Relaxed structures: NaBeAs

In NaBeAs, every Be atom was replaced by Mg, Zn or Cd. Each began in the structure of NaBeAs, and the atoms and the lattice relaxed within its symmetry.

NaBeAs (P-6m2), relaxed in LDA (our DFT code):
{"group": "P-6m2", "cell": {"a": 3.75, "c": 4.445}, "sites": [["As", "1d", "1/3", "2/3", 0.5], ["Be", "1b", 0, 0, 0.5], ["Na", "1e", "2/3", "1/3", 0]]}

NaBeAs (P-6m2), relaxed in SCAN (VASP):
{"group": "P-6m2", "cell": {"a": 3.792, "c": 4.53}, "sites": [["As", "1d", "1/3", "2/3", 0.5], ["Be", "1b", 0, 0, 0.5], ["Na", "1e", "2/3", "1/3", 0]]}

NaBeAs (P-6m2), relaxed in mBEEF (VASP):
{"group": "P-6m2", "cell": {"a": 3.781, "c": 4.507}, "sites": [["As", "1d", "1/3", "2/3", 0.5], ["Be", "1b", 0, 0, 0.5], ["Na", "1e", "2/3", "1/3", 0]]}

NaMgAs (P-6m2), unstable to distortion according to a learned potential, relaxed in r2SCAN (our DFT code):
{"group": "P-6m2", "cell": {"a": 4.384, "c": 4.649}, "sites": [["As", "1d", "1/3", "2/3", 0.5], ["Mg", "1b", 0, 0, 0.5], ["Na", "1e", "2/3", "1/3", 0]]}

NaMgAs (P-6m2), unstable to distortion according to a learned potential, relaxed in LDA (our DFT code):
{"group": "P-6m2", "cell": {"a": 4.336, "c": 4.495}, "sites": [["As", "1d", "1/3", "2/3", 0.5], ["Mg", "1b", 0, 0, 0.5], ["Na", "1e", "2/3", "1/3", 0]]}

NaMgAs (P-6m2), unstable to distortion according to a learned potential, relaxed in mBEEF (VASP):
{"group": "P-6m2", "cell": {"a": 4.36, "c": 4.607}, "sites": [["As", "1d", "1/3", "2/3", 0.5], ["Mg", "1b", 0, 0, 0.5], ["Na", "1e", "2/3", "1/3", 0]]}

NaZnAs (P-6m2), relaxed in r2SCAN (our DFT code):
{"group": "P-6m2", "cell": {"a": 4.134, "c": 4.576}, "sites": [["As", "1d", "1/3", "2/3", 0.5], ["Na", "1e", "2/3", "1/3", 0], ["Zn", "1b", 0, 0, 0.5]]}

NaZnAs (P-6m2), relaxed in LDA (our DFT code):
{"group": "P-6m2", "cell": {"a": 4.073, "c": 4.458}, "sites": [["As", "1d", "1/3", "2/3", 0.5], ["Na", "1e", "2/3", "1/3", 0], ["Zn", "1b", 0, 0, 0.5]]}

NaZnAs (P-6m2), relaxed in mBEEF (VASP):
{"group": "P-6m2", "cell": {"a": 4.141, "c": 4.518}, "sites": [["As", "1d", "1/3", "2/3", 0.5], ["Na", "1e", "2/3", "1/3", 0], ["Zn", "1b", 0, 0, 0.5]]}

NaCdAs (P-6m2), unstable to distortion according to a learned potential, relaxed in PBEsol (VASP):
{"group": "P-6m2", "cell": {"a": 4.442, "c": 4.564}, "sites": [["As", "1d", "1/3", "2/3", 0.5], ["Cd", "1b", 0, 0, 0.5], ["Na", "1e", "2/3", "1/3", 0]]}

NaCdAs (P-6m2), unstable to distortion according to a learned potential, relaxed in LDA (our DFT code):
{"group": "P-6m2", "cell": {"a": 4.381, "c": 4.462}, "sites": [["As", "1d", "1/3", "2/3", 0.5], ["Cd", "1b", 0, 0, 0.5], ["Na", "1e", "2/3", "1/3", 0]]}

NaCdAs (P-6m2), unstable to distortion according to a learned potential, relaxed in SCAN (VASP):
{"group": "P-6m2", "cell": {"a": 4.436, "c": 4.574}, "sites": [["As", "1d", "1/3", "2/3", 0.5], ["Cd", "1b", 0, 0, 0.5], ["Na", "1e", "2/3", "1/3", 0]]}

NaCdAs (P-6m2), unstable to distortion according to a learned potential, relaxed in mBEEF (VASP):
{"group": "P-6m2", "cell": {"a": 4.451, "c": 4.534}, "sites": [["As", "1d", "1/3", "2/3", 0.5], ["Cd", "1b", 0, 0, 0.5], ["Na", "1e", "2/3", "1/3", 0]]}
